Trigonal Sr3EuSi8 from first principles

Sr3EuSi8 was built from Sr3CaSi8 (R32) by replacing Ca by Eu.

PBE: plane-wave DFT, gave the structure
SevenNet-0: machine-learned potential, relaxed for itself
r2SCAN: meta-GGA DFT, relaxed for itself

Computing times, on virtual CPUs of a shared Intel Xeon (Granite Rapids) server
Method | k-points | One run
PBE | 5×5×5 | 1.7 min on 2 CPUs
r2SCAN | 5×5×5 | 1.9 min on 8 CPUs
HSE06 | 3×3×3 | 4.6 min on 2 CPUs
SevenNet-0 | n/a | under 1 s on 1 CPU
One run is the wall time to compute the 12-atom cell from scratch, at fixed geometry with those k-points, plus any analysis of its bands, orbitals and charges, which differs between methods.

PBE: Without U the 4f levels lie too near the Fermi level. r2SCAN: Without U the 4f levels lie too near the Fermi level. Bulk Sr3EuSi8 was computed with parallel spins. At its relaxed geometry under PBE, the lower of two antiparallel starts ends within 15 meV per magnetic atom, so the true order is left open.

Property | PBE | SevenNet-0 | r2SCAN
Formation energy (eV/atom) | −0.379 | −0.394 | −0.437
Spin moment per atom (μB) | 0.57 | n/a | 0.58
Volume per atom (Å³) | 23.19 | 23.13 | 23.04

It has no band gap in PBE.

At 0 K, SevenNet-0 finds almost no stiffness against one strain.

The crystal is trigonal (R32). Its primitive cell in fractional coordinates:
a, b, c = 6.529, 6.529, 6.529 Å; α, β, γ = 89.88°, 89.88°, 89.88°
Si 0.2057 0.2057 0.2057
Si 0.0504 0.6998 0.548
Si 0.548 0.0504 0.6998
Si 0.6998 0.548 0.0504
Si 0.7943 0.7943 0.7943
Si 0.9496 0.452 0.3002
Si 0.452 0.3002 0.9496
Si 0.3002 0.9496 0.452
Eu 0.5 0.5 0.5
Sr 0.7508 0 0.2492
Sr 0.2492 0.7508 0
Sr 0 0.2492 0.7508